Relaxed structures: TaSe2

In TaSe2, one Se atom in 24 (site 1 of 4) was replaced by P, S or Cl. All runs used one cell of 36 atoms, in which the atoms and the lattice relaxed.

P substituting for Se (site 1 of 4) in TaSe2 (P-6m2), 1 in 24, relaxed in r2SCAN+D3(BJ):
{"group": "P31m", "cell": {"a": 5.97, "c": 25.564}, "sites": [["P", "1a", 0, 0, 0.4404], ["Se", "1a", 0, 0, 0.5648], ["Se", "2b", "1/3", "2/3", 0.4324], ["Se", "2b", "1/3", "2/3", 0.5626], ["Se", "3c", 0, 0.3321, 0.315], ["Se", "3c", 0, 0.3333, 0.8159], ["Se", "3c", 0, 0.3333, 0.686], ["Se", "3c", 0, 0.3338, 0.1852], ["Se", "3c", 0, 0.6667, 0.9357], ["Se", "3c", 0, 0.6667, 0.0656], ["Ta", "1a", 0, 0, 0.0006], ["Ta", "1a", 0, 0, 0.2496], ["Ta", "1a", 0, 0, 0.751], ["Ta", "2b", "1/3", "2/3", 0.0006], ["Ta", "2b", "1/3", "2/3", 0.25], ["Ta", "2b", "1/3", "2/3", 0.751], ["Ta", "3c", 0, 0.6697, 0.4967]]}

P substituting for Se (site 1 of 4) in TaSe2 (P-6m2), 1 in 24, relaxed in rVV10:
{"group": "P31m", "cell": {"a": 6.057, "c": 25.699}, "sites": [["P", "1a", 0, 0, 0.4407], ["Se", "1a", 0, 0, 0.566], ["Se", "2b", "1/3", "2/3", 0.4317], ["Se", "2b", "1/3", "2/3", 0.5639], ["Se", "3c", 0, 0.332, 0.3158], ["Se", "3c", 0, 0.3332, 0.685], ["Se", "3c", 0, 0.3334, 0.8168], ["Se", "3c", 0, 0.3339, 0.1841], ["Se", "3c", 0, 0.6667, 0.9346], ["Se", "3c", 0, 0.6667, 0.0663], ["Ta", "1a", 0, 0, 0.0004], ["Ta", "1a", 0, 0, 0.2493], ["Ta", "1a", 0, 0, 0.751], ["Ta", "2b", "1/3", "2/3", 0.0004], ["Ta", "2b", "1/3", "2/3", 0.2498], ["Ta", "2b", "1/3", "2/3", 0.751], ["Ta", "3c", 0, 0.669, 0.497]]}

S substituting for Se (site 1 of 4) in TaSe2 (P-6m2), 1 in 24, relaxed in r2SCAN+D3(BJ):
{"group": "P31m", "cell": {"a": 5.961, "c": 25.618}, "sites": [["S", "1a", 0, 0, 0.4402], ["Se", "1a", 0, 0, 0.5651], ["Se", "2b", "1/3", "2/3", 0.4337], ["Se", "2b", "1/3", "2/3", 0.5631], ["Se", "3c", 0, 0.3328, 0.3145], ["Se", "3c", 0, 0.3333, 0.8157], ["Se", "3c", 0, 0.3335, 0.6859], ["Se", "3c", 0, 0.3335, 0.1847], ["Se", "3c", 0, 0.6667, 0.9354], ["Se", "3c", 0, 0.6667, 0.0651], ["Ta", "1a", 0, 0, 0.0002], ["Ta", "1a", 0, 0, 0.2494], ["Ta", "1a", 0, 0, 0.7509], ["Ta", "2b", "1/3", "2/3", 0.0002], ["Ta", "2b", "1/3", "2/3", 0.2495], ["Ta", "2b", "1/3", "2/3", 0.7509], ["Ta", "3c", 0, 0.6708, 0.4984]]}

S substituting for Se (site 1 of 4) in TaSe2 (P-6m2), 1 in 24, relaxed in rVV10:
{"group": "P31m", "cell": {"a": 6.046, "c": 25.792}, "sites": [["S", "1a", 0, 0, 0.4397], ["Se", "1a", 0, 0, 0.5659], ["Se", "2b", "1/3", "2/3", 0.4328], ["Se", "2b", "1/3", "2/3", 0.5638], ["Se", "3c", 0, 0.3327, 0.3153], ["Se", "3c", 0, 0.3333, 0.8167], ["Se", "3c", 0, 0.3335, 0.6852], ["Se", "3c", 0, 0.3335, 0.1838], ["Se", "3c", 0, 0.6667, 0.9345], ["Se", "3c", 0, 0.6667, 0.066], ["Ta", "1a", 0, 0, 0.0002], ["Ta", "1a", 0, 0, 0.2493], ["Ta", "1a", 0, 0, 0.751], ["Ta", "2b", "1/3", "2/3", 0.0002], ["Ta", "2b", "1/3", "2/3", 0.2494], ["Ta", "2b", "1/3", "2/3", 0.7511], ["Ta", "3c", 0, 0.6709, 0.4983]]}

Cl substituting for Se (site 1 of 4) in TaSe2 (P-6m2), 1 in 24, relaxed in r2SCAN+D3(BJ):
{"group": "P31m", "cell": {"a": 5.957, "c": 25.639}, "sites": [["Cl", "1a", 0, 0, 0.4387], ["Se", "1a", 0, 0, 0.5636], ["Se", "2b", "1/3", "2/3", 0.4349], ["Se", "2b", "1/3", "2/3", 0.5649], ["Se", "3c", 0, 0.333, 0.3138], ["Se", "3c", 0, 0.3333, 0.6861], ["Se", "3c", 0, 0.3334, 0.8157], ["Se", "3c", 0, 0.3335, 0.1841], ["Se", "3c", 0, 0.6667, 0.935], ["Se", "3c", 0, 0.6667, 0.0646], ["Ta", "1a", 0, 0, 0.2486], ["Ta", "1a", 0, 0, 0.7511], ["Ta", "1a", 0, 0, 0.9998], ["Ta", "2b", "1/3", "2/3", 0.2488], ["Ta", "2b", "1/3", "2/3", 0.7511], ["Ta", "2b", "1/3", "2/3", 0.9998], ["Ta", "3c", 0, 0.6626, 0.5004]]}

Cl substituting for Se (site 1 of 4) in TaSe2 (P-6m2), 1 in 24, relaxed in rVV10:
{"group": "P31m", "cell": {"a": 6.043, "c": 25.814}, "sites": [["Cl", "1a", 0, 0, 0.4379], ["Se", "1a", 0, 0, 0.5642], ["Se", "2b", "1/3", "2/3", 0.4339], ["Se", "2b", "1/3", "2/3", 0.5656], ["Se", "3c", 0, 0.333, 0.3146], ["Se", "3c", 0, 0.3332, 0.6853], ["Se", "3c", 0, 0.3334, 0.8166], ["Se", "3c", 0, 0.3335, 0.1833], ["Se", "3c", 0, 0.6667, 0.9342], ["Se", "3c", 0, 0.6667, 0.0656], ["Ta", "1a", 0, 0, 0.2486], ["Ta", "1a", 0, 0, 0.7512], ["Ta", "1a", 0, 0, 0.9999], ["Ta", "2b", "1/3", "2/3", 0.2488], ["Ta", "2b", "1/3", "2/3", 0.7512], ["Ta", "2b", "1/3", "2/3", 0.9999], ["Ta", "3c", 0, 0.6623, 0.5002]]}
